Relaxed structures: PtAgCu2

Films of PtAgCu2 with (11-20) faces were cut to different thicknesses. Each has the bulk's composition, and bare surfaces. The in-plane lattice was held at the bulk's, and all atoms relaxed.

PtAgCu2 (R-3m), relaxed in r2SCAN:
{"group": "R-3m", "cell": {"a": 2.736, "c": 51.96}, "sites": [["Ag", "6c", 0, 0, 0.3761], ["Cu", "3a", 0, 0, 0], ["Cu", "3b", 0, 0, 0.5], ["Cu", "6c", 0, 0, 0.2482], ["Pt", "6c", 0, 0, 0.126]]}

PtAgCu2 (R-3m), relaxed in PBEsol:
{"group": "R-3m", "cell": {"a": 2.717, "c": 51.642}, "sites": [["Ag", "6c", 0, 0, 0.3759], ["Cu", "3a", 0, 0, 0], ["Cu", "3b", 0, 0, 0.5], ["Cu", "6c", 0, 0, 0.2485], ["Pt", "6c", 0, 0, 0.1258]]}

The (11-20) surface of PtAgCu2 (R-3m), 4.1 Å film, relaxed in r2SCAN:
24
Lattice="17.3916 0.0112 0 -0.4334 4.7189 0 0 0 15.724" pbc="T T F"
Ag 15.132 0.517 6.43
Ag 1.827 4.213 6.43
Cu 8.696 0.006 6.627
Pt 10.683 1.692 6.576
Pt 6.276 3.038 6.576
Cu 4.339 1.336 6.652
Cu -0.217 2.359 6.679
Cu 12.619 3.394 6.652
Cu 0 0 7.862
Pt 6.517 0.675 7.862
Cu 12.876 1.001 7.862
Ag 2.073 1.852 7.862
Cu 8.479 2.365 7.862
Ag 14.885 2.878 7.862
Cu 4.082 3.729 7.862
Pt 10.441 4.055 7.862
Cu -0.217 2.359 9.045
Cu 8.696 0.006 9.097
Cu 4.339 1.336 9.072
Pt 10.683 1.692 9.148
Pt 6.276 3.038 9.148
Cu 12.619 3.394 9.072
Ag 15.132 0.517 9.294
Ag 1.827 4.213 9.294

The (11-20) surface of PtAgCu2 (R-3m), 4.1 Å film, relaxed in PBEsol:
24
Lattice="17.2855 0.0124 0 -0.4304 4.6862 0 0 0 15.724" pbc="T T F"
Ag 15.041 0.524 6.448
Ag 1.814 4.174 6.448
Cu 8.643 0.006 6.629
Pt 10.62 1.689 6.575
Pt 6.235 3.009 6.575
Cu 4.303 1.313 6.653
Cu -0.215 2.343 6.679
Cu 12.552 3.385 6.653
Cu 0 0 7.862
Pt 6.472 0.663 7.862
Cu 12.803 1.014 7.862
Ag 2.053 1.83 7.862
Cu 8.428 2.349 7.862
Ag 14.802 2.869 7.862
Cu 4.052 3.685 7.862
Pt 10.383 4.036 7.862
Cu -0.215 2.343 9.045
Cu 8.643 0.006 9.095
Cu 4.303 1.313 9.071
Pt 10.62 1.689 9.149
Pt 6.235 3.009 9.149
Cu 12.552 3.385 9.071
Ag 15.041 0.524 9.276
Ag 1.814 4.174 9.276

The (11-20) surface of PtAgCu2 (R-3m), 5.4 Å film, relaxed in r2SCAN:
32
Lattice="17.3916 0.0112 0 -0.4334 4.7189 0 0 0 17.086" pbc="T T F"
Ag 15.119 0.563 6.428
Ag 1.839 4.167 6.428
Pt 10.661 1.747 6.552
Pt 6.297 2.983 6.552
Cu 8.696 0.006 6.657
Cu 4.371 1.257 6.75
Cu -0.217 2.359 6.835
Cu 12.588 3.473 6.75
Cu 0 0 7.791
Pt 6.539 0.614 7.829
Cu 12.839 1.108 7.784
Ag 2.091 1.804 7.799
Cu 8.479 2.365 7.775
Ag 14.868 2.926 7.799
Cu 4.119 3.622 7.784
Pt 10.419 4.116 7.829
Cu 8.696 0.006 9.311
Ag 15.084 0.566 9.287
Cu 4.336 1.262 9.302
Pt 10.636 1.757 9.257
Cu -0.217 2.359 9.295
Pt 6.323 2.973 9.257
Cu 12.622 3.468 9.302
Ag 1.874 4.164 9.287
Cu 0 0 10.251
Cu 12.804 1.114 10.336
Cu 4.154 3.616 10.336
Cu 8.479 2.365 10.429
Pt 6.513 0.623 10.534
Pt 10.445 4.107 10.534
Ag 2.056 1.808 10.658
Ag 14.903 2.923 10.658

The (11-20) surface of PtAgCu2 (R-3m), 5.4 Å film, relaxed in PBEsol:
32
Lattice="17.2855 0.0124 0 -0.4304 4.6862 0 0 0 17.086" pbc="T T F"
Ag 15.039 0.559 6.448
Ag 1.816 4.139 6.448
Pt 10.607 1.735 6.568
Pt 6.248 2.964 6.568
Cu 8.643 0.006 6.677
Cu 4.325 1.246 6.753
Cu -0.215 2.343 6.818
Cu 12.53 3.453 6.753
Cu 0 0 7.801
Pt 6.487 0.613 7.835
Cu 12.781 1.103 7.794
Ag 2.063 1.794 7.808
Cu 8.428 2.349 7.784
Ag 14.792 2.905 7.808
Cu 4.074 3.595 7.794
Pt 10.368 4.086 7.835
Cu 8.643 0.006 9.302
Ag 15.007 0.562 9.278
Cu 4.289 1.252 9.292
Pt 10.583 1.743 9.251
Cu -0.215 2.343 9.285
Pt 6.272 2.956 9.251
Cu 12.566 3.446 9.292
Ag 1.848 4.137 9.278
Cu 0 0 10.268
Cu 12.745 1.11 10.333
Cu 4.11 3.589 10.333
Cu 8.428 2.349 10.409
Pt 6.463 0.621 10.518
Pt 10.392 4.078 10.518
Ag 2.031 1.796 10.638
Ag 14.824 2.902 10.638

The (11-20) surface of PtAgCu2 (R-3m), 6.8 Å film, relaxed in r2SCAN:
40
Lattice="17.3916 0.0112 0 -0.4334 4.7189 0 0 0 18.448" pbc="T T F"
Ag 15.153 0.521 6.375
Ag 1.806 4.209 6.375
Pt 10.696 1.712 6.644
Pt 6.262 3.018 6.644
Cu 8.696 0.006 6.692
Cu 4.334 1.299 6.723
Cu 12.624 3.431 6.723
Cu -0.217 2.359 6.77
Pt 6.512 0.653 7.818
Cu 12.899 1.047 7.843
Ag 2.064 1.842 7.762
Cu 8.479 2.365 7.821
Ag 14.894 2.888 7.762
Cu 4.059 3.683 7.843
Pt 10.446 4.077 7.818
Cu 0 0 7.882
Cu 8.696 0.006 9.224
Ag 15.126 0.53 9.224
Cu 4.301 1.273 9.224
Pt 10.674 1.715 9.224
Cu -0.217 2.359 9.224
Pt 6.284 3.015 9.224
Cu 12.657 3.457 9.224
Ag 1.832 4.2 9.224
Cu 0 0 10.566
Pt 6.512 0.653 10.63
Cu 12.899 1.047 10.605
Cu 8.479 2.365 10.627
Cu 4.059 3.683 10.605
Pt 10.446 4.077 10.63
Ag 2.064 1.842 10.686
Ag 14.894 2.888 10.686
Cu 4.334 1.299 11.725
Cu -0.217 2.359 11.678
Cu 12.624 3.431 11.725
Cu 8.696 0.006 11.756
Pt 10.696 1.712 11.804
Pt 6.262 3.018 11.804
Ag 15.153 0.521 12.073
Ag 1.806 4.209 12.073

The (11-20) surface of PtAgCu2 (R-3m), 6.8 Å film, relaxed in PBEsol:
40
Lattice="17.2855 0.0124 0 -0.4304 4.6862 0 0 0 18.448" pbc="T T F"
Ag 15.057 0.528 6.411
Ag 1.798 4.17 6.411
Pt 10.632 1.707 6.647
Pt 6.224 2.992 6.647
Cu 8.643 0.006 6.7
Cu 4.3 1.281 6.729
Cu 12.555 3.417 6.729
Cu -0.215 2.343 6.774
Pt 6.468 0.643 7.829
Ag 2.046 1.821 7.782
Cu 8.428 2.349 7.838
Ag 14.809 2.878 7.782
Pt 10.387 4.055 7.829
Cu 0 0 7.887
Cu 12.824 1.055 7.854
Cu 4.031 3.644 7.854
Cu 8.643 0.006 9.224
Ag 15.039 0.535 9.224
Cu 4.269 1.255 9.224
Pt 10.614 1.71 9.224
Cu -0.215 2.343 9.224
Pt 6.241 2.989 9.224
Cu 12.586 3.443 9.224
Ag 1.816 4.164 9.224
Cu 0 0 10.561
Pt 6.468 0.643 10.619
Cu 12.824 1.055 10.594
Cu 8.428 2.349 10.61
Cu 4.031 3.644 10.594
Pt 10.387 4.055 10.619
Ag 2.046 1.821 10.666
Ag 14.809 2.878 10.666
Cu 8.643 0.006 11.748
Cu 4.3 1.281 11.719
Cu -0.215 2.343 11.673
Cu 12.555 3.417 11.719
Pt 10.632 1.707 11.801
Pt 6.224 2.992 11.801
Ag 15.057 0.528 12.037
Ag 1.798 4.17 12.037
